Crystal record: RbLi2BiBr6 (R-3)

RbLi2BiBr6 was modelled from RbLi2BiCl6 (R-3) by replacing Cl by Br.

Method
Structure relaxed by r2SCAN in our DFT code. Also run on that structure: the hybrid HSE06 (our DFT code). Relaxed separately: PBEsol (our DFT code).

Computing times, on virtual CPUs of a shared AMD EPYC server
Method | k-points | One run
r2SCAN (our DFT code) | 5×5×5 | 71 s on 1 CPU
PBEsol (our DFT code) | 5×5×5 | 40 s on 1 CPU
r2SCAN+D4 (our DFT code) | 5×5×5 | 35 s on 1 CPU
SCAN+rVV10 (VASP) | 5×5×5 | not given
HSE06 (our DFT code) | 3×3×3 | 42 s on 2 CPUs
DD-r2SCANH (our DFT code) | 3×3×3 | 67 s on 2 CPUs
One run is the wall time to compute the 10-atom cell from scratch, at fixed geometry with those k-points, plus any analysis of its bands, orbitals and charges, which differs between methods. One run of DD-r2SCANH (our DFT code) leaves out the run for its permittivity.

Spin-orbit coupling is left out of the properties listed below, though the crystal holds Bi. The formation energy's elemental references include the Br2 molecule.

Structure
The crystal is trigonal (R-3). Its primitive cell in extended XYZ format, in Å:
10
Lattice="-3.502 6.0657 0 3.502 6.0657 0 3.502 -2.0219 -8.3106" pbc="T T T"
Li 3.502 6.066 -4.233
Li 0 4.044 -4.078
Br 2.405 8.097 -2.589
Br 1.097 2.012 -5.721
Br -1.194 6 -2.589
Br 4.696 4.109 -5.721
Br 2.291 4.1 -2.589
Br 1.211 6.01 -5.721
Rb 0 0 0
Bi 3.502 2.022 -4.155

Properties
Property | Method and value
Band gap (eV) | r2SCAN gives 3.80, HSE06 gives 4.23, PBEsol gives 3.30
Formation energy (eV/atom) | r2SCAN gives −1.553, PBEsol gives −1.417
Volume per atom (Å³) | r2SCAN gives 35.31, PBEsol gives 34.10
Mean static permittivity | r2SCAN gives 9.4, PBEsol gives 8.9
Bulk modulus (GPa) | PBEsol gives 12
Harmonic-mean electron mass (m_e) | r2SCAN gives 0.881, PBEsol gives 0.707

In r2SCAN the gap is indirect; the valence edge is mainly Br p; the conduction edge is mainly Bi p and Br p. The hybrid DD-r2SCANH in our DFT code disagrees on the band gap, giving 5.60 eV.

Stability
At 0 K, r2SCAN finds no imaginary vibration at the zone centre.